Relaxed structures: Ti2Rh

The amount of In in Ti2Rh was varied, by putting it in place of one Rh atom in cells of 54, 27 and 15 atoms. In each cell the atoms and the lattice relaxed.

Ti2Rh (I4/mmm), relaxed in SCAN (VASP):
{"group": "I4/mmm", "cell": {"a": 3.038, "c": 9.773}, "sites": [["Rh", "2a", 0, 0, 0], ["Ti", "4e", 0, 0, 0.3393]]}

In substituting for Rh in Ti2Rh (I4/mmm), 5.56% In, relaxed in r2SCAN (our DFT code):
{"group": "P4/mmm", "cell": {"a": 9.184, "c": 9.841}, "sites": [["In", "1a", 0, 0, 0], ["Rh", "1d", 0.5, 0.5, 0.5], ["Rh", "4j", 0.3347, 0.3347, 0], ["Rh", "4k", 0.1668, 0.1668, 0.5], ["Rh", "4l", 0, 0.3338, 0], ["Rh", "4o", 0.1666, 0.5, 0.5], ["Ti", "2g", 0, 0, 0.3376], ["Ti", "2h", 0.5, 0.5, 0.162], ["Ti", "8r", 0.172, 0.172, 0.1657], ["Ti", "8r", 0.3342, 0.3342, 0.3395], ["Ti", "8s", 0, 0.3339, 0.3396], ["Ti", "8t", 0.1666, 0.5, 0.1616]]}

In substituting for Rh in Ti2Rh (I4/mmm), 5.56% In, relaxed in PBEsol (our DFT code):
{"group": "P4/mmm", "cell": {"a": 9.134, "c": 9.719}, "sites": [["In", "1a", 0, 0, 0], ["Rh", "1d", 0.5, 0.5, 0.5], ["Rh", "4j", 0.3349, 0.3349, 0], ["Rh", "4k", 0.1667, 0.1667, 0.5], ["Rh", "4l", 0, 0.3342, 0], ["Rh", "4o", 0.1665, 0.5, 0.5], ["Ti", "2g", 0, 0, 0.3373], ["Ti", "2h", 0.5, 0.5, 0.1624], ["Ti", "8r", 0.1719, 0.1719, 0.166], ["Ti", "8r", 0.3342, 0.3342, 0.3391], ["Ti", "8s", 0, 0.3338, 0.339], ["Ti", "8t", 0.1666, 0.5, 0.1622]]}

In substituting for Rh in Ti2Rh (I4/mmm), 5.56% In, relaxed in HSE06 (our DFT code):
{"group": "P4/mmm", "cell": {"a": 9.107, "c": 9.91}, "sites": [["In", "1a", 0, 0, 0], ["Rh", "1d", 0.5, 0.5, 0.5], ["Rh", "4j", 0.3342, 0.3342, 0], ["Rh", "4k", 0.1669, 0.1669, 0.5], ["Rh", "4l", 0, 0.3335, 0], ["Rh", "4o", 0.1669, 0.5, 0.5], ["Ti", "2g", 0, 0, 0.3374], ["Ti", "2h", 0.5, 0.5, 0.1622], ["Ti", "8r", 0.1719, 0.1719, 0.1664], ["Ti", "8r", 0.3343, 0.3343, 0.3391], ["Ti", "8s", 0, 0.334, 0.3395], ["Ti", "8t", 0.1666, 0.5, 0.1619]]}

In substituting for Rh in Ti2Rh (I4/mmm), 5.56% In, relaxed in HSEsol (our DFT code):
{"group": "P4/mmm", "cell": {"a": 9.04, "c": 9.807}, "sites": [["In", "1a", 0, 0, 0], ["Rh", "1d", 0.5, 0.5, 0.5], ["Rh", "4j", 0.3342, 0.3342, 0], ["Rh", "4k", 0.1669, 0.1669, 0.5], ["Rh", "4l", 0, 0.3337, 0], ["Rh", "4o", 0.1669, 0.5, 0.5], ["Ti", "2g", 0, 0, 0.3374], ["Ti", "2h", 0.5, 0.5, 0.1623], ["Ti", "8r", 0.1718, 0.1718, 0.1664], ["Ti", "8r", 0.3342, 0.3342, 0.3389], ["Ti", "8s", 0, 0.334, 0.3393], ["Ti", "8t", 0.1666, 0.5, 0.1621]]}

In substituting for Rh in Ti2Rh (I4/mmm), 11.1% In, relaxed in r2SCAN (our DFT code):
{"group": "I4/mmm", "cell": {"a": 9.215, "c": 9.887}, "sites": [["In", "2a", 0, 0, 0], ["Rh", "8h", 0.1655, 0.1655, 0.5], ["Rh", "8i", 0, 0.3343, 0], ["Ti", "4e", 0, 0, 0.3378], ["Ti", "16m", 0.1709, 0.1709, 0.1647], ["Ti", "16n", 0, 0.334, 0.3394]]}

In substituting for Rh in Ti2Rh (I4/mmm), 11.1% In, relaxed in PBEsol (our DFT code):
{"group": "I4/mmm", "cell": {"a": 9.168, "c": 9.756}, "sites": [["In", "2a", 0, 0, 0], ["Rh", "8h", 0.1652, 0.1652, 0.5], ["Rh", "8i", 0, 0.3349, 0], ["Ti", "4e", 0, 0, 0.3373], ["Ti", "16m", 0.1709, 0.1709, 0.1648], ["Ti", "16n", 0, 0.3338, 0.3387]]}

In substituting for Rh in Ti2Rh (I4/mmm), 11.1% In, relaxed in HSE06 (our DFT code):
{"group": "I4/mmm", "cell": {"a": 9.122, "c": 9.996}, "sites": [["In", "2a", 0, 0, 0], ["Rh", "8h", 0.1663, 0.1663, 0.5], ["Rh", "8i", 0, 0.3338, 0], ["Ti", "4e", 0, 0, 0.3386], ["Ti", "16m", 0.1705, 0.1705, 0.166], ["Ti", "16n", 0, 0.3341, 0.3397]]}

In substituting for Rh in Ti2Rh (I4/mmm), 11.1% In, relaxed in HSEsol (our DFT code):
{"group": "I4/mmm", "cell": {"a": 9.056, "c": 9.887}, "sites": [["In", "2a", 0, 0, 0], ["Rh", "8h", 0.1663, 0.1663, 0.5], ["Rh", "8i", 0, 0.334, 0], ["Ti", "4e", 0, 0, 0.3384], ["Ti", "16m", 0.1704, 0.1704, 0.1659], ["Ti", "16n", 0, 0.3341, 0.3394]]}

In substituting for Rh in Ti2Rh (I4/mmm), 20% In, relaxed in r2SCAN (our DFT code):
{"group": "I4/m", "cell": {"a": 6.946, "c": 9.841}, "sites": [["In", "2a", 0, 0, 0], ["Rh", "8h", 0.1003, 0.7022, 0.5], ["Ti", "4e", 0, 0, 0.3354], ["Ti", "16i", 0.1057, 0.6904, 0.1629]]}

In substituting for Rh in Ti2Rh (I4/mmm), 20% In, relaxed in PBEsol (our DFT code):
{"group": "I4/m", "cell": {"a": 6.908, "c": 9.717}, "sites": [["In", "2a", 0, 0, 0], ["Rh", "8h", 0.1, 0.2972, 0.5], ["Ti", "4e", 0, 0, 0.335], ["Ti", "16i", 0.1057, 0.3096, 0.1632]]}

In substituting for Rh in Ti2Rh (I4/mmm), 20% In, relaxed in SCAN (VASP):
{"group": "I4/m", "cell": {"a": 6.917, "c": 9.809}, "sites": [["In", "2a", 0, 0, 0], ["Rh", "8h", 0.1002, 0.7021, 0.5], ["Ti", "4e", 0, 0, 0.3357], ["Ti", "16i", 0.1054, 0.6902, 0.1622]]}

In substituting for Rh in Ti2Rh (I4/mmm), 20% In, relaxed in HSE06 (our DFT code):
{"group": "I4/m", "cell": {"a": 6.878, "c": 9.94}, "sites": [["In", "2a", 0, 0, 0], ["Rh", "8h", 0.0996, 0.7015, 0.5], ["Ti", "4e", 0, 0, 0.3353], ["Ti", "16i", 0.1055, 0.6909, 0.1636]]}

In substituting for Rh in Ti2Rh (I4/mmm), 20% In, relaxed in HSEsol (our DFT code):
{"group": "I4/m", "cell": {"a": 6.829, "c": 9.829}, "sites": [["In", "2a", 0, 0, 0], ["Rh", "8h", 0.0992, 0.7015, 0.5], ["Ti", "4e", 0, 0, 0.3352], ["Ti", "16i", 0.1056, 0.6911, 0.1636]]}
